Relaxed structures: AuAg2In4

In AuAg2In4, a fraction x of the Ag atoms was replaced by Cu. Every composition used one cell of 14 atoms with 4 of these sites, and the atoms and the lattice relaxed.

AuAg2In4 (P-1), relaxed in r2SCAN:
{"group": "P-1", "cell": {"a": 4.423, "b": 5.762, "c": 6.846, "alpha": 107.06, "beta": 108.44, "gamma": 90.12}, "sites": [["Ag", "2i", 0.2174, 0.3378, 0.4351], ["Au", "1a", 0, 0, 0], ["In", "2i", 0.1747, 0.8105, 0.3451], ["In", "2i", 0.4421, 0.6824, 0.8852]]}

AuAg2In4 (P-1), relaxed in PBEsol:
{"group": "P-1", "cell": {"a": 4.382, "b": 5.708, "c": 6.798, "alpha": 107.27, "beta": 108.51, "gamma": 90.17}, "sites": [["Ag", "2i", 0.2168, 0.3358, 0.434], ["Au", "1a", 0, 0, 0], ["In", "2i", 0.1733, 0.8071, 0.3431], ["In", "2i", 0.4404, 0.6803, 0.8823]]}

Au2CuAg3In8 (P1), relaxed in PBEsol:
14
Lattice="-2.1747 -6.4567 0.0044 -4.3648 1.754 -5.3334 4.3291 1.755 -5.3032" pbc="T T T"
Au -2.207 -2.924 -10.6
In -0.157 0.929 -9.602
Cu -2.205 -0.806 -8.835
Ag -0.056 -0.448 -7.112
In -2.197 1.497 -7.067
In 2.168 1.555 -7.037
In -2.196 -2.174 -6.41
Au -0.02 1.746 -5.301
In 0.112 -0.826 -4.282
In -0.006 -4.451 -3.571
In -4.383 -4.441 -3.601
Ag -2.182 -2.453 -3.565
Ag 0.024 -2.2 -1.789
In -2.184 -3.883 -0.971

AuCuAgIn4 (P1), relaxed in r2SCAN:
14
Lattice="-2.1917 -6.5414 -0.0051 -4.3427 1.7506 -5.2733 4.3228 1.7837 -5.2447" pbc="T T T"
In -0.039 0.927 -9.542
Ag -2.203 -0.79 -8.731
Cu -0.026 -0.411 -7.027
In -2.175 1.459 -7.003
In 2.158 1.476 -6.989
In -2.184 -2.143 -6.276
Au -0.008 1.741 -5.29
In -0.029 -0.84 -4.283
In -4.363 -4.521 -3.491
In -0.03 -4.504 -3.477
Ag -2.193 -2.557 -3.472
Cu -0.016 -2.178 -1.768
In -2.174 -3.91 -1.017
Au 0.002 -0.026 -0.031

AuCuAgIn4 (P1), relaxed in PBEsol:
14
Lattice="-2.1679 -6.4653 0.0109 -4.3145 1.7496 -5.2536 4.2899 1.771 -5.225" pbc="T T T"
In -0.035 0.943 -9.488
Ag -2.185 -0.756 -8.692
Cu -0.025 -0.393 -6.993
In -2.161 1.467 -6.971
In 2.141 1.478 -6.956
In -2.171 -2.103 -6.248
Au -0.011 1.735 -5.271
In -0.022 -0.817 -4.248
In -4.329 -4.456 -3.473
In -0.026 -4.445 -3.459
Ag -2.173 -2.516 -3.452
Cu -0.013 -2.154 -1.754
In -2.158 -3.863 -1.008
Au 0.001 -0.026 -0.032

Au2Cu3AgIn8 (P1), relaxed in PBEsol:
14
Lattice="-2.1574 -6.4244 0.0019 -4.2924 1.7307 -5.1635 4.2733 1.751 -5.1394" pbc="T T T"
In -0.11 0.889 -9.323
Cu -2.175 -0.804 -8.54
Cu -0.05 -0.402 -6.897
In -2.162 1.377 -6.898
In 2.144 1.474 -6.855
In -2.153 -2.084 -6.195
Au -4.281 1.727 -5.165
Au -0.021 1.709 -5.176
In 0.063 -0.853 -4.171
In -4.33 -4.367 -3.411
In 0.001 -4.386 -3.386
Ag -2.155 -2.489 -3.411
Cu 0.023 -2.148 -1.746
In -2.153 -3.829 -0.947

AuCu2In4 (P-1), relaxed in r2SCAN:
{"group": "P-1", "cell": {"a": 4.277, "b": 5.371, "c": 6.785, "alpha": 107.69, "beta": 108.05, "gamma": 90.02}, "sites": [["Au", "1a", 0, 0, 0], ["Cu", "2i", 0.2125, 0.3415, 0.4259], ["In", "2i", 0.1806, 0.8114, 0.3584], ["In", "2i", 0.4256, 0.6545, 0.8518]]}

AuCu2In4 (P-1), relaxed in PBEsol:
{"group": "P-1", "cell": {"a": 4.244, "b": 5.364, "c": 6.722, "alpha": 72.11, "beta": 71.86, "gamma": 89.98}, "sites": [["Au", "1a", 0, 0, 0], ["Cu", "2i", 0.2127, 0.3412, 0.5737], ["In", "2i", 0.1793, 0.8097, 0.6436], ["In", "2i", 0.4266, 0.6564, 0.1468]]}
